Relaxed structures: SiC

The amount of Se in SiC was varied, by putting it in place of one C atom (site 7 of 8) in cells of 64 and 16 atoms. In each cell the atoms and the lattice relaxed.

Se substituting for C (site 7 of 8) in SiC (R3m), 3.12% Se, relaxed in r2SCAN (our DFT code):
{"group": "R3m", "cell": {"a": 6.2, "c": 60.92}, "sites": [["C", "3a", 0, 0, 0.0299], ["C", "3a", 0, 0, 0.1143], ["C", "3a", 0, 0, 0.2392], ["C", "3a", 0, 0, 0.3214], ["C", "3a", 0, 0, 0.4904], ["C", "3a", 0, 0, 0.6139], ["C", "3a", 0, 0, 0.8644], ["C", "9b", 0.0003, 0.5002, 0.6138], ["C", "9b", 0.0006, 0.5003, 0.8646], ["C", "9b", 0.0041, 0.502, 0.0295], ["C", "9b", 0.0091, 0.5046, 0.7383], ["C", "9b", 0.1667, 0.3334, 0.4493], ["C", "9b", 0.1667, 0.3334, 0.5724], ["C", "9b", 0.1667, 0.3335, 0.6551], ["C", "9b", 0.1673, 0.3347, 0.8232], ["Se", "3a", 0, 0, 0.7404], ["Si", "3a", 0, 0, 0.0827], ["Si", "3a", 0, 0, 0.2081], ["Si", "3a", 0, 0, 0.2904], ["Si", "3a", 0, 0, 0.4594], ["Si", "3a", 0, 0, 0.5827], ["Si", "3a", 0, 0, 0.7035], ["Si", "3a", 0, 0, 0.8332], ["Si", "3a", 0, 0, 0.9989], ["Si", "9b", 0.0002, 0.5001, 0.5827], ["Si", "9b", 0.0003, 0.5002, 0.8335], ["Si", "9b", 0.0021, 0.5011, 0.7074], ["Si", "9b", 0.0025, 0.5012, 0.9984], ["Si", "9b", 0.0777, 0.5389, 0.086], ["Si", "9b", 0.1667, 0.3334, 0.5413], ["Si", "9b", 0.1667, 0.3335, 0.624], ["Si", "9b", 0.1669, 0.3338, 0.7921]]}

Se substituting for C (site 7 of 8) in SiC (R3m), 3.12% Se, relaxed in PBEsol (our DFT code):
{"group": "R3m", "cell": {"a": 6.2, "c": 60.92}, "sites": [["C", "3a", 0, 0, 0.1139], ["C", "3a", 0, 0, 0.3644], ["C", "3a", 0, 0, 0.5299], ["C", "3a", 0, 0, 0.6143], ["C", "3a", 0, 0, 0.7392], ["C", "3a", 0, 0, 0.8214], ["C", "3a", 0, 0, 0.9904], ["C", "9b", 0.0004, 0.5002, 0.1138], ["C", "9b", 0.0006, 0.5003, 0.3646], ["C", "9b", 0.0046, 0.5023, 0.5295], ["C", "9b", 0.009, 0.5045, 0.2383], ["C", "9b", 0.1667, 0.3334, 0.9494], ["C", "9b", 0.1667, 0.3335, 0.0724], ["C", "9b", 0.1667, 0.3335, 0.1551], ["C", "9b", 0.1674, 0.3348, 0.3232], ["Se", "3a", 0, 0, 0.2403], ["Si", "3a", 0, 0, 0.0827], ["Si", "3a", 0, 0, 0.2033], ["Si", "3a", 0, 0, 0.3332], ["Si", "3a", 0, 0, 0.4988], ["Si", "3a", 0, 0, 0.5828], ["Si", "3a", 0, 0, 0.7081], ["Si", "3a", 0, 0, 0.7904], ["Si", "3a", 0, 0, 0.9594], ["Si", "9b", 0.0003, 0.5001, 0.0827], ["Si", "9b", 0.0005, 0.5003, 0.3336], ["Si", "9b", 0.0022, 0.5011, 0.2074], ["Si", "9b", 0.0026, 0.5013, 0.4984], ["Si", "9b", 0.0766, 0.5383, 0.586], ["Si", "9b", 0.1667, 0.3334, 0.0413], ["Si", "9b", 0.1667, 0.3335, 0.124], ["Si", "9b", 0.167, 0.334, 0.2921]]}

Se substituting for C (site 7 of 8) in SiC (R3m), 3.12% Se, relaxed in SG4 (VASP):
{"group": "R3m", "cell": {"a": 6.185, "c": 60.767}, "sites": [["C", "3a", 0, 0, 0.1356], ["C", "3a", 0, 0, 0.3861], ["C", "3a", 0, 0, 0.5095], ["C", "3a", 0, 0, 0.6787], ["C", "3a", 0, 0, 0.7608], ["C", "3a", 0, 0, 0.8857], ["C", "3a", 0, 0, 0.9701], ["C", "9b", 0.0001, 0.5001, 0.7609], ["C", "9b", 0.0001, 0.5001, 0.6782], ["C", "9b", 0.0003, 0.5002, 0.884], ["C", "9b", 0.0015, 0.5007, 0.5102], ["C", "9b", 0.1669, 0.3338, 0.7195], ["C", "9b", 0.167, 0.3339, 0.4687], ["C", "9b", 0.1691, 0.3382, 0.3038], ["C", "9b", 0.1712, 0.3424, 0.595], ["Se", "3a", 0, 0, 0.2597], ["Si", "3a", 0, 0, 0.0012], ["Si", "3a", 0, 0, 0.1668], ["Si", "3a", 0, 0, 0.2968], ["Si", "3a", 0, 0, 0.4173], ["Si", "3a", 0, 0, 0.5406], ["Si", "3a", 0, 0, 0.7096], ["Si", "3a", 0, 0, 0.7919], ["Si", "3a", 0, 0, 0.9172], ["Si", "9b", 0.0001, 0.5001, 0.792], ["Si", "9b", 0.0001, 0.5001, 0.7093], ["Si", "9b", 0.0007, 0.5004, 0.5412], ["Si", "9b", 0.1668, 0.3336, 0.7507], ["Si", "9b", 0.1669, 0.3338, 0.4997], ["Si", "9b", 0.1677, 0.3355, 0.626], ["Si", "9b", 0.168, 0.336, 0.3349], ["Si", "9b", 0.2048, 0.4096, 0.2473]]}

Se substituting for C (site 7 of 8) in SiC (R3m), 3.12% Se, relaxed in HSEsol (our DFT code):
{"group": "R3m", "cell": {"a": 6.169, "c": 60.597}, "sites": [["C", "3a", 0, 0, 0.1356], ["C", "3a", 0, 0, 0.3861], ["C", "3a", 0, 0, 0.5096], ["C", "3a", 0, 0, 0.6786], ["C", "3a", 0, 0, 0.7608], ["C", "3a", 0, 0, 0.8857], ["C", "3a", 0, 0, 0.9701], ["C", "9b", 0.0001, 0.5, 0.884], ["C", "9b", 0.0001, 0.5001, 0.7609], ["C", "9b", 0.0001, 0.5001, 0.6782], ["C", "9b", 0.0014, 0.5007, 0.5102], ["C", "9b", 0.1668, 0.3337, 0.7195], ["C", "9b", 0.167, 0.3339, 0.4687], ["C", "9b", 0.1688, 0.3376, 0.3038], ["C", "9b", 0.1712, 0.3424, 0.595], ["Se", "3a", 0, 0, 0.2596], ["Si", "3a", 0, 0, 0.0012], ["Si", "3a", 0, 0, 0.1668], ["Si", "3a", 0, 0, 0.2966], ["Si", "3a", 0, 0, 0.4173], ["Si", "3a", 0, 0, 0.5406], ["Si", "3a", 0, 0, 0.7096], ["Si", "3a", 0, 0, 0.7919], ["Si", "3a", 0, 0, 0.9173], ["Si", "9b", 0.0001, 0.5001, 0.792], ["Si", "9b", 0.0001, 0.5001, 0.7093], ["Si", "9b", 0.0007, 0.5003, 0.5413], ["Si", "9b", 0.1668, 0.3336, 0.7507], ["Si", "9b", 0.1669, 0.3337, 0.4998], ["Si", "9b", 0.1677, 0.3354, 0.626], ["Si", "9b", 0.1679, 0.3359, 0.3349], ["Si", "9b", 0.2054, 0.4107, 0.2473]]}

Se substituting for C (site 7 of 8) in SiC (R3m), 12.5% Se, relaxed in r2SCAN (our DFT code):
16
Lattice="-1.5355 2.6596 0 1.5355 2.6596 0 -1.5355 -0.8865 -23.3904" pbc="T T T"
Si 0 1.773 -22.472
C -1.536 2.66 -21.85
Si -1.536 2.66 -19.955
C -1.536 0.887 -19.336
Si -1.536 0.887 -17.436
C -1.536 2.66 -16.81
Si -1.536 2.66 -14.915
C 0 1.773 -14.293
Si 0 1.773 -12.398
C -1.536 0.887 -11.776
Si 0 3.546 -9.879
C -1.536 2.66 -9.26
Si -1.536 2.66 -7.361
Se 0 1.773 -3.898
Si 0 1.773 -1.602
C -1.536 2.66 -0.981

Se substituting for C (site 7 of 8) in SiC (R3m), 12.5% Se, relaxed in PBEsol (our DFT code):
16
Lattice="-1.5334 2.6559 0 1.5334 2.6559 0 -1.5334 -0.8853 -23.0595" pbc="T T T"
Si 0 1.771 -22.23
C -1.533 2.656 -21.608
Si -1.533 2.656 -19.712
C -1.533 0.885 -19.092
Si -1.533 0.885 -17.193
C -1.533 2.656 -16.566
Si -1.533 2.656 -14.671
C 0 1.771 -14.049
Si 0 1.771 -12.154
C -1.533 0.885 -11.531
Si 0 3.541 -9.635
C -1.533 2.656 -9.013
Si -1.533 2.656 -7.116
Se 0 1.771 -4.002
Si 0 1.771 -1.691
C -1.533 2.656 -1.07

Se substituting for C (site 7 of 8) in SiC (R3m), 12.5% Se, relaxed in SG4 (VASP):
16
Lattice="-1.5288 2.648 0 1.5288 2.648 0 -1.5288 -0.8827 -22.9042" pbc="T T T"
Si 0 1.765 -22.104
C -1.529 2.648 -21.482
Si -1.529 2.648 -19.592
C -1.529 0.883 -18.972
Si -1.529 0.883 -17.078
C -1.529 2.648 -16.452
Si -1.529 2.648 -14.562
C 0 1.765 -13.941
Si 0 1.765 -12.051
C 0 3.531 -11.429
Si 0 3.531 -9.538
C -1.529 2.648 -8.917
Si -1.529 2.648 -7.025
Se 0 1.765 -4.026
Si 0 1.765 -1.713
C -1.529 2.648 -1.094
